Cubic NaK2Sb from first principles

This crystal was built from CsK2Sb (Fm-3m) by replacing Cs by Na.

The geometry is from PBEsol (Quantum ESPRESSO, 45 Ry cutoff) under symmetry constraints. Single-point runs followed with G0W0@LDA (ABINIT) and all-electron LDA+SOC (Elk). Values from the machine-learned potential PET-MAD-S 1.6 follow a separate relaxation.

Computing times, on virtual CPUs of a shared Intel Xeon server
Method | k-points | One run
PBEsol (Quantum ESPRESSO) | 6×6×6 | 86 s on 1 CPU
LDA+SOC (Elk) | 6×6×6 | not given
r2SCAN+rVV10 (VASP) | 6×6×6 | not given
HSE06 (VASP) | 3×3×3 | not given
G0W0@LDA (ABINIT) | 3×3×3 | not given
PET-MAD-S 1.6 | n/a | under 1 s on 1 CPU
One run is the wall time to compute the 4-atom cell from scratch, at fixed geometry with those k-points, plus any analysis of its bands, orbitals and charges, which differs between methods.

A machine-learned potential finds that this structure, once disturbed, distorts and gains at least 67 meV per atom. The G0W0@LDA gap is rough, as its k-mesh is coarse.

Cubic, Fm-3m (No. 225), with a = 8.220 Å
K 8c (1/4, 1/4, 1/4)
Sb 4a (0, 0, 0)
Na 4b (0, 0, 1/2)

Property | Method and value
Band gap (eV) | PBEsol gives 0.30, G0W0@LDA gives 0.65, LDA+SOC gives 0.05
Formation energy (eV/atom) | PBEsol gives −0.308, PET-MAD-S 1.6 gives −0.447
Volume per atom (Å³) | PBEsol gives 34.71, PET-MAD-S 1.6 gives 35.90
Harmonic-mean electron mass (m_e) | PBEsol gives 0.068
Highest TO phonon at Γ (cm⁻¹) | PBEsol gives 129, PET-MAD-S 1.6 gives 128

In PBEsol the gap is indirect; the valence edge is mainly Sb p; the conduction edge is mainly Na s and Sb s.

A sample of this composition has been made, with a cell that fits P63/mmc (quoted by Santana-Andreo et al., 2024).

At 0 K, PBEsol finds almost no stiffness against one strain.